Crystal record: SnGePt2O8 (Immm)

SnGePt2O8 was built from SnPtO4 (Cmmm) by replacing 50% of the Sn by Ge in an ordered pattern.

Method
We optimised the atoms and lattice with plane-wave r2SCAN in our DFT code, keeping the symmetry. For comparison we relaxed it with the hybrid HSE06 (our DFT code), the machine-learned potential SevenNet-0 and the hybrid HISS (our DFT code).

Computing times, on virtual CPUs of a shared AMD EPYC server
Method | k-points | One run
r2SCAN (our DFT code) | 5×5×5 | 36 s on 1 CPU
r2SCAN (GPAW) | 5×5×5 | not given
r2SCAN+rVV10 (our DFT code) | 5×5×5 | 18 s on 1 CPU
HSE06 (our DFT code) | 3×3×3 | 62 s on 1 CPU
HISS (our DFT code) | 3×3×3 | 58 s on 1 CPU
SevenNet-0 | n/a | under 1 s on 1 CPU
One run is the wall time to compute the 12-atom cell from scratch, at fixed geometry with those k-points, plus any analysis of its bands, orbitals and charges, which differs between methods. Semilocal runs correct the energies, forces and stresses of HSE06 (our DFT code) and HISS (our DFT code) for a coarse k-mesh, and a single run's time leaves them out.

Spin-orbit coupling is left out of the properties listed below, though the crystal holds Pt. HISS is a doubly range-separated hybrid on PBE, with exact exchange only at middle range. The HSE06 k-mesh is coarse, which can put its gap about 0.1 eV off.

Structure
Orthorhombic, Immm (No. 71), with a = 6.237 Å, b = 6.421 Å, c = 6.478 Å
O 8n (0.235, 0.311, 0), 4j (1/2, 0, 0.198), 4i (0, 0, 0.190)
Ge 2d (0, 1/2, 0)
Sn 2c (0, 0, 1/2)
Pt 4e (0.248, 0, 0)

Sn has 6 O at 2.01 to 2.05 Å; Ge has 6 O at 1.90 to 1.96 Å; Pt has 6 O at 1.97 to 2.03 Å.

Properties
Property | r2SCAN | HSE06 | SevenNet-0 | HISS
Band gap (eV) | 0.00 | 1.35 | n/a | 2.62
Formation energy (eV/atom) | −1.186 | −1.061 | −1.030 | n/a
Volume per atom (Å³) | 10.81 | 10.69 | 11.43 | 10.48
Bulk modulus (GPa) | n/a | n/a | 171 | n/a
Harmonic-mean electron mass (m_e) | n/a | 0.290 | n/a | 0.330
Harmonic-mean hole mass (m_e) | n/a | 1.46 | n/a | 1.40

It has no band gap in r2SCAN.

Stability
At 0 K, PBEsol in our DFT code finds it unstable, with imaginary vibration at the zone centre (down to 88i cm⁻¹).